Relaxed structures: K2NbSbO6

In K2NbSbO6, one Nb atom in 4 was replaced by Sn or Hf. All runs used one cell of 40 atoms, in which the atoms and the lattice relaxed.

Sn substituting for Nb in K2NbSbO6 (Fm-3m), 1 in 4, relaxed in PBE (VASP):
{"group": "Pm-3m", "cell": {"a": 8.071}, "sites": [["K", "8g", 0.249, 0.249, 0.249], ["Nb", "3c", 0, 0.5, 0.5], ["O", "6e", 0, 0, 0.2563], ["O", "6f", 0.2495, 0.5, 0.5], ["O", "12h", 0, 0.2523, 0.5], ["Sb", "1b", 0.5, 0.5, 0.5], ["Sb", "3d", 0, 0, 0.5], ["Sn", "1a", 0, 0, 0]]}

Hf substituting for Nb in K2NbSbO6 (Fm-3m), 1 in 4, relaxed in PBE (VASP):
{"group": "Pm-3m", "cell": {"a": 8.077}, "sites": [["Hf", "1a", 0, 0, 0], ["K", "8g", 0.2499, 0.2499, 0.2499], ["Nb", "3c", 0, 0.5, 0.5], ["O", "6e", 0, 0, 0.2565], ["O", "6f", 0.2497, 0.5, 0.5], ["O", "12h", 0, 0.2526, 0.5], ["Sb", "1b", 0.5, 0.5, 0.5], ["Sb", "3d", 0, 0, 0.5]]}
